Relaxed structures: TaCoSi

In TaCoSi, every Co atom was replaced by Ni, Ru or Pt. Each began in the structure of TaCoSi, and the atoms and the lattice relaxed within its symmetry.

TaCoSi (Pnma), relaxed in GAM (VASP):
{"group": "Pnma", "cell": {"a": 6.129, "b": 3.595, "c": 7.003}, "sites": [["Co", "4c", 0.143, 0.25, 0.4373], ["Si", "4c", 0.225, 0.75, 0.6199], ["Ta", "4c", 0.0216, 0.25, 0.8214]]}

TaNiSi (Pnma), relaxed in r2SCAN (VASP):
{"group": "Pnma", "cell": {"a": 6.185, "b": 3.669, "c": 7.014}, "sites": [["Ni", "4c", 0.1559, 0.25, 0.4298], ["Si", "4c", 0.2173, 0.75, 0.6146], ["Ta", "4c", 0.0165, 0.25, 0.8233]]}

TaNiSi (Pnma), relaxed in PBEsol (VASP):
{"group": "Pnma", "cell": {"a": 6.157, "b": 3.667, "c": 6.992}, "sites": [["Ni", "4c", 0.1569, 0.25, 0.4297], ["Si", "4c", 0.2175, 0.75, 0.6145], ["Ta", "4c", 0.0164, 0.25, 0.8227]]}

TaNiSi (Pnma), relaxed in GAM (VASP):
{"group": "Pnma", "cell": {"a": 6.127, "b": 3.64, "c": 7.009}, "sites": [["Ni", "4c", 0.1524, 0.25, 0.4336], ["Si", "4c", 0.2212, 0.75, 0.6177], ["Ta", "4c", 0.0184, 0.25, 0.8218]]}

TaRuSi (Pnma), relaxed in PBEsol (VASP):
{"group": "Pnma", "cell": {"a": 6.261, "b": 3.835, "c": 7.225}, "sites": [["Ru", "4c", 0.1529, 0.25, 0.4381], ["Si", "4c", 0.2266, 0.75, 0.6227], ["Ta", "4c", 0.0211, 0.25, 0.8182]]}

TaRuSi (Pnma), relaxed in GAM (VASP):
{"group": "Pnma", "cell": {"a": 6.226, "b": 3.779, "c": 7.291}, "sites": [["Ru", "4c", 0.1521, 0.25, 0.4395], ["Si", "4c", 0.2294, 0.75, 0.6258], ["Ta", "4c", 0.0242, 0.25, 0.82]]}

TaPtSi (Pnma), relaxed in GAM (VASP):
{"group": "Pnma", "cell": {"a": 6.351, "b": 3.764, "c": 7.432}, "sites": [["Pt", "4c", 0.1505, 0.25, 0.4369], ["Si", "4c", 0.2358, 0.75, 0.6293], ["Ta", "4c", 0.0279, 0.25, 0.8313]]}

TaRuSi (Pnma), held on the lattice of TaCoSi, relaxed in r2SCAN (VASP):
{"group": "Pnma", "cell": {"a": 6.184, "b": 3.631, "c": 6.976}, "sites": [["Ru", "4c", 0.1508, 0.25, 0.4361], ["Si", "4c", 0.227, 0.75, 0.6239], ["Ta", "4c", 0.0208, 0.25, 0.822]]}

TaRuSi (Pnma), held on the lattice of TaCoSi, relaxed in PBEsol (VASP):
{"group": "Pnma", "cell": {"a": 6.161, "b": 3.623, "c": 6.961}, "sites": [["Ru", "4c", 0.1503, 0.25, 0.4367], ["Si", "4c", 0.2279, 0.75, 0.6245], ["Ta", "4c", 0.0214, 0.25, 0.8224]]}

TaRuSi (Pnma), held on the lattice of TaCoSi, relaxed in GAM (VASP):
{"group": "Pnma", "cell": {"a": 6.128, "b": 3.595, "c": 7.003}, "sites": [["Ru", "4c", 0.1496, 0.25, 0.4382], ["Si", "4c", 0.2301, 0.75, 0.6265], ["Ta", "4c", 0.0235, 0.25, 0.8224]]}
